RuCoAl (I4mm)

The starting structure is that of RuAl2 (I4/mmm), with 1/2 of the Al replaced by Co in one ordered arrangement.

How was it computed?
VASP relaxed the cell in PBEsol, with PBE PAW potentials (Al, Co, Ru_pv), a 450 eV cutoff, Gaussian smearing of 0.1 eV. A copy was also relaxed with the machine-learned potential MACE-MPA-0.

Computing times, on virtual CPUs of a shared server
Method | k-points | One run
PBEsol (VASP) | 14×14×14 | 2.5 min on 1 CPU
MACE-MPA-0 | n/a | under 1 s on 1 CPU
One run is the wall time to compute the 3-atom cell from scratch, at fixed geometry with those k-points, plus any analysis of its bands, orbitals and charges, which differs between methods.

The density of states is a broadened average over interpolated bands, and can be 20% or more from the value at the Fermi level itself. Bulk RuCoAl was computed with parallel spins. At its relaxed geometry under PBEsol, one antiparallel start ends about 25 meV per magnetic atom higher, and no other order was tried.

Where are the atoms?
data_RuCoAl
_symmetry_space_group_name_H-M 'I4mm'
_symmetry_Int_Tables_number 107
_cell_length_a 2.856
_cell_length_b 2.856
_cell_length_c 9.091
_cell_angle_alpha 90
_cell_angle_beta 90
_cell_angle_gamma 90
loop_
_atom_site_label
_atom_site_fract_x
_atom_site_fract_y
_atom_site_fract_z
Al1 0 0 0.6724
Co1 0 0 0.3304
Ru1 0 0 0.9972

What does the calculation predict?
Property | PBEsol | MACE-MPA-0
Formation energy (eV/atom) | −0.262 | −0.275
Spin moment per atom (μB) | 0.68 | n/a
Volume per atom (Å³) | 12.36 | 12.47
Bulk modulus (GPa) | 214 | 153
Density of states at E_F (states/eV per atom) | 0.82 | n/a
Shear modulus (GPa) | 105 | 79
Debye temperature from elasticity (K) | 509 | 443
Highest phonon at Γ (cm⁻¹) | 340 | 240

It has no band gap in PBEsol, and the states at the Fermi level are mainly Ru d and Co d. In Quantum ESPRESSO, PBEsol gives a density of states at E_F of 0.73 states/eV per atom.

What is known of its stability?
At 0 K, PBEsol finds no imaginary vibration at the zone centre.